Relaxed structures: Sn3Ge5

Hydrostatic pressure was applied to Sn3Ge5. The atoms and the lattice relaxed at each pressure.

Sn3Ge5 (Pm), relaxed in r2SCAN+D3(BJ) (VASP):
{"group": "Pm", "cell": {"a": 5.992, "b": 4.238, "c": 16.974, "beta": 90.04}, "sites": [["Ge", "1a", 0.015, 0, 0.7562], ["Ge", "1a", 0.7453, 0, 0.87], ["Ge", "1a", 0.7733, 0, 0.1182], ["Ge", "1a", 0.7785, 0, 0.635], ["Ge", "1a", 0.9819, 0, 0.9914], ["Ge", "1a", 0.9834, 0, 0.508], ["Ge", "1a", 0.9836, 0, 0.2441], ["Ge", "1b", 0.2472, 0.5, 0.7572], ["Ge", "1b", 0.483, 0.5, 0.3772], ["Ge", "1b", 0.5131, 0.5, 0.8673], ["Sn", "1a", 0.7386, 0, 0.376], ["Sn", "1b", 0.2387, 0.5, 0.2507], ["Sn", "1b", 0.2402, 0.5, 0.5041], ["Sn", "1b", 0.2419, 0.5, 0.9887], ["Sn", "1b", 0.5178, 0.5, 0.1204], ["Sn", "1b", 0.5184, 0.5, 0.6356]]}

Sn3Ge5 (Pm), relaxed in vdW-DF-cx (SIESTA):
{"group": "Pm", "cell": {"a": 6.082, "b": 4.304, "c": 17.241, "beta": 90.05}, "sites": [["Ge", "1a", 0.0146, 0, 0.7562], ["Ge", "1a", 0.7451, 0, 0.87], ["Ge", "1a", 0.7726, 0, 0.1183], ["Ge", "1a", 0.7769, 0, 0.6348], ["Ge", "1a", 0.983, 0, 0.9914], ["Ge", "1a", 0.9838, 0, 0.5076], ["Ge", "1a", 0.9843, 0, 0.2444], ["Ge", "1b", 0.2464, 0.5, 0.757], ["Ge", "1b", 0.484, 0.5, 0.3772], ["Ge", "1b", 0.5132, 0.5, 0.8675], ["Sn", "1a", 0.7397, 0, 0.3759], ["Sn", "1b", 0.2394, 0.5, 0.2507], ["Sn", "1b", 0.2407, 0.5, 0.504], ["Sn", "1b", 0.2426, 0.5, 0.9889], ["Sn", "1b", 0.5167, 0.5, 0.1205], ["Sn", "1b", 0.5171, 0.5, 0.6354]]}

Sn3Ge5 (Pm), at 0.5 GPa, relaxed in r2SCAN (our DFT code):
{"group": "Pm", "cell": {"a": 6.001, "b": 4.243, "c": 16.997, "beta": 90.04}, "sites": [["Ge", "1a", 0.0149, 0, 0.7562], ["Ge", "1a", 0.7453, 0, 0.87], ["Ge", "1a", 0.7734, 0, 0.1182], ["Ge", "1a", 0.7786, 0, 0.635], ["Ge", "1a", 0.9819, 0, 0.9914], ["Ge", "1a", 0.9834, 0, 0.508], ["Ge", "1a", 0.9836, 0, 0.2441], ["Ge", "1b", 0.2474, 0.5, 0.7572], ["Ge", "1b", 0.4828, 0.5, 0.3772], ["Ge", "1b", 0.513, 0.5, 0.8673], ["Sn", "1a", 0.7386, 0, 0.376], ["Sn", "1b", 0.2387, 0.5, 0.2507], ["Sn", "1b", 0.2402, 0.5, 0.504], ["Sn", "1b", 0.2419, 0.5, 0.9886], ["Sn", "1b", 0.5179, 0.5, 0.1203], ["Sn", "1b", 0.5184, 0.5, 0.6356]]}

Sn3Ge5 (Pm), at 0.5 GPa, relaxed in PBEsol (our DFT code):
{"group": "Pm", "cell": {"a": 5.987, "b": 4.238, "c": 16.958, "beta": 90.06}, "sites": [["Ge", "1a", 0.0152, 0, 0.7564], ["Ge", "1a", 0.7447, 0, 0.8699], ["Ge", "1a", 0.7733, 0, 0.1181], ["Ge", "1a", 0.7783, 0, 0.6352], ["Ge", "1a", 0.9819, 0, 0.9912], ["Ge", "1a", 0.9833, 0, 0.5081], ["Ge", "1a", 0.9835, 0, 0.2441], ["Ge", "1b", 0.2461, 0.5, 0.7573], ["Ge", "1b", 0.4835, 0.5, 0.3773], ["Ge", "1b", 0.5139, 0.5, 0.8671], ["Sn", "1a", 0.7394, 0, 0.376], ["Sn", "1b", 0.2387, 0.5, 0.2507], ["Sn", "1b", 0.2403, 0.5, 0.5042], ["Sn", "1b", 0.2418, 0.5, 0.9884], ["Sn", "1b", 0.5176, 0.5, 0.1203], ["Sn", "1b", 0.5184, 0.5, 0.6359]]}

Sn3Ge5 (Pm), at 0.5 GPa, relaxed in vdW-DF-cx (SIESTA):
{"group": "Pm", "cell": {"a": 6.064, "b": 4.288, "c": 17.188, "beta": 90.06}, "sites": [["Ge", "1a", 0.0151, 0, 0.7564], ["Ge", "1a", 0.7446, 0, 0.87], ["Ge", "1a", 0.7725, 0, 0.1184], ["Ge", "1a", 0.7774, 0, 0.635], ["Ge", "1a", 0.9825, 0, 0.9914], ["Ge", "1a", 0.9838, 0, 0.5078], ["Ge", "1a", 0.984, 0, 0.2445], ["Ge", "1b", 0.2465, 0.5, 0.757], ["Ge", "1b", 0.484, 0.5, 0.3771], ["Ge", "1b", 0.5132, 0.5, 0.8674], ["Sn", "1a", 0.74, 0, 0.376], ["Sn", "1b", 0.2393, 0.5, 0.2506], ["Sn", "1b", 0.2411, 0.5, 0.5039], ["Sn", "1b", 0.2424, 0.5, 0.9888], ["Sn", "1b", 0.5164, 0.5, 0.1204], ["Sn", "1b", 0.5174, 0.5, 0.6354]]}

Sn3Ge5 (Pm), at 1 GPa, relaxed in r2SCAN (our DFT code):
{"group": "Pm", "cell": {"a": 5.984, "b": 4.231, "c": 16.952, "beta": 90.04}, "sites": [["Ge", "1a", 0.0151, 0, 0.7563], ["Ge", "1a", 0.7452, 0, 0.8699], ["Ge", "1a", 0.7736, 0, 0.1182], ["Ge", "1a", 0.7787, 0, 0.6351], ["Ge", "1a", 0.9817, 0, 0.9913], ["Ge", "1a", 0.9832, 0, 0.5081], ["Ge", "1a", 0.9835, 0, 0.2441], ["Ge", "1b", 0.2472, 0.5, 0.7572], ["Ge", "1b", 0.4828, 0.5, 0.3772], ["Ge", "1b", 0.5132, 0.5, 0.8672], ["Sn", "1a", 0.7387, 0, 0.376], ["Sn", "1b", 0.2388, 0.5, 0.2507], ["Sn", "1b", 0.2402, 0.5, 0.5041], ["Sn", "1b", 0.242, 0.5, 0.9886], ["Sn", "1b", 0.5178, 0.5, 0.1203], ["Sn", "1b", 0.5184, 0.5, 0.6357]]}

Sn3Ge5 (Pm), at 1 GPa, relaxed in PBEsol (our DFT code):
{"group": "Pm", "cell": {"a": 5.969, "b": 4.225, "c": 16.911, "beta": 90.06}, "sites": [["Ge", "1a", 0.0153, 0, 0.7565], ["Ge", "1a", 0.7446, 0, 0.8698], ["Ge", "1a", 0.7735, 0, 0.118], ["Ge", "1a", 0.7785, 0, 0.6353], ["Ge", "1a", 0.9818, 0, 0.9911], ["Ge", "1a", 0.9831, 0, 0.5081], ["Ge", "1a", 0.9834, 0, 0.2441], ["Ge", "1b", 0.246, 0.5, 0.7573], ["Ge", "1b", 0.4834, 0.5, 0.3773], ["Ge", "1b", 0.5141, 0.5, 0.8671], ["Sn", "1a", 0.7395, 0, 0.3759], ["Sn", "1b", 0.2387, 0.5, 0.2507], ["Sn", "1b", 0.2403, 0.5, 0.5043], ["Sn", "1b", 0.2418, 0.5, 0.9884], ["Sn", "1b", 0.5175, 0.5, 0.1203], ["Sn", "1b", 0.5184, 0.5, 0.6359]]}

Sn3Ge5 (Pm), at 1 GPa, relaxed in vdW-DF-cx (SIESTA):
{"group": "Pm", "cell": {"a": 6.045, "b": 4.276, "c": 17.135, "beta": 90.06}, "sites": [["Ge", "1a", 0.0152, 0, 0.7565], ["Ge", "1a", 0.744, 0, 0.8699], ["Ge", "1a", 0.7726, 0, 0.1183], ["Ge", "1a", 0.7776, 0, 0.635], ["Ge", "1a", 0.9824, 0, 0.9914], ["Ge", "1a", 0.9837, 0, 0.5077], ["Ge", "1a", 0.984, 0, 0.2444], ["Ge", "1b", 0.2462, 0.5, 0.7571], ["Ge", "1b", 0.4841, 0.5, 0.3772], ["Ge", "1b", 0.5132, 0.5, 0.8673], ["Sn", "1a", 0.7401, 0, 0.376], ["Sn", "1b", 0.2394, 0.5, 0.2507], ["Sn", "1b", 0.2411, 0.5, 0.504], ["Sn", "1b", 0.2424, 0.5, 0.9888], ["Sn", "1b", 0.5164, 0.5, 0.1204], ["Sn", "1b", 0.5175, 0.5, 0.6355]]}

Sn3Ge5 (Pm), at 2 GPa, relaxed in r2SCAN (our DFT code):
{"group": "Pm", "cell": {"a": 5.953, "b": 4.208, "c": 16.866, "beta": 90.04}, "sites": [["Ge", "1a", 0.0153, 0, 0.7564], ["Ge", "1a", 0.7451, 0, 0.8699], ["Ge", "1a", 0.7739, 0, 0.118], ["Ge", "1a", 0.7789, 0, 0.6352], ["Ge", "1a", 0.9816, 0, 0.9912], ["Ge", "1a", 0.9828, 0, 0.5081], ["Ge", "1a", 0.9832, 0, 0.2441], ["Ge", "1b", 0.2468, 0.5, 0.7573], ["Ge", "1b", 0.4827, 0.5, 0.3773], ["Ge", "1b", 0.5136, 0.5, 0.8671], ["Sn", "1a", 0.739, 0, 0.376], ["Sn", "1b", 0.2388, 0.5, 0.2507], ["Sn", "1b", 0.2402, 0.5, 0.5042], ["Sn", "1b", 0.242, 0.5, 0.9885], ["Sn", "1b", 0.5178, 0.5, 0.1203], ["Sn", "1b", 0.5184, 0.5, 0.6358]]}

Sn3Ge5 (Pm), at 2 GPa, relaxed in PBEsol (our DFT code):
{"group": "Pm", "cell": {"a": 5.937, "b": 4.202, "c": 16.823, "beta": 90.06}, "sites": [["Ge", "1a", 0.0156, 0, 0.7566], ["Ge", "1a", 0.7445, 0, 0.8697], ["Ge", "1a", 0.7737, 0, 0.1178], ["Ge", "1a", 0.7788, 0, 0.6354], ["Ge", "1a", 0.9816, 0, 0.991], ["Ge", "1a", 0.9827, 0, 0.5081], ["Ge", "1a", 0.983, 0, 0.244], ["Ge", "1b", 0.2457, 0.5, 0.7574], ["Ge", "1b", 0.4833, 0.5, 0.3774], ["Ge", "1b", 0.5145, 0.5, 0.867], ["Sn", "1a", 0.7398, 0, 0.3759], ["Sn", "1b", 0.2387, 0.5, 0.2508], ["Sn", "1b", 0.2404, 0.5, 0.5044], ["Sn", "1b", 0.2419, 0.5, 0.9883], ["Sn", "1b", 0.5174, 0.5, 0.1203], ["Sn", "1b", 0.5184, 0.5, 0.6361]]}

Sn3Ge5 (Pm), at 2 GPa, relaxed in r2SCAN+D3(BJ) (VASP):
{"group": "Pm", "cell": {"a": 5.931, "b": 4.193, "c": 16.804, "beta": 90.03}, "sites": [["Ge", "1a", 0.0154, 0, 0.7565], ["Ge", "1a", 0.745, 0, 0.8698], ["Ge", "1a", 0.7739, 0, 0.1179], ["Ge", "1a", 0.779, 0, 0.6354], ["Ge", "1a", 0.9815, 0, 0.9911], ["Ge", "1a", 0.9826, 0, 0.5081], ["Ge", "1a", 0.983, 0, 0.244], ["Ge", "1b", 0.2465, 0.5, 0.7573], ["Ge", "1b", 0.4829, 0.5, 0.3773], ["Ge", "1b", 0.5139, 0.5, 0.8671], ["Sn", "1a", 0.7392, 0, 0.376], ["Sn", "1b", 0.2388, 0.5, 0.2507], ["Sn", "1b", 0.2402, 0.5, 0.5042], ["Sn", "1b", 0.2421, 0.5, 0.9884], ["Sn", "1b", 0.5176, 0.5, 0.1203], ["Sn", "1b", 0.5184, 0.5, 0.6358]]}

Sn3Ge5 (Pm), at 2 GPa, relaxed in vdW-DF-cx (SIESTA):
{"group": "Pm", "cell": {"a": 6.009, "b": 4.253, "c": 17.032, "beta": 90.05}, "sites": [["Ge", "1a", 0.0149, 0, 0.7563], ["Ge", "1a", 0.7445, 0, 0.8699], ["Ge", "1a", 0.7732, 0, 0.118], ["Ge", "1a", 0.7773, 0, 0.635], ["Ge", "1a", 0.9827, 0, 0.9913], ["Ge", "1a", 0.9828, 0, 0.5077], ["Ge", "1a", 0.984, 0, 0.2441], ["Ge", "1b", 0.2457, 0.5, 0.757], ["Ge", "1b", 0.4842, 0.5, 0.3776], ["Ge", "1b", 0.5138, 0.5, 0.8673], ["Sn", "1a", 0.7402, 0, 0.3757], ["Sn", "1b", 0.2395, 0.5, 0.2509], ["Sn", "1b", 0.2402, 0.5, 0.5043], ["Sn", "1b", 0.2428, 0.5, 0.9888], ["Sn", "1b", 0.5169, 0.5, 0.1205], ["Sn", "1b", 0.5172, 0.5, 0.6356]]}
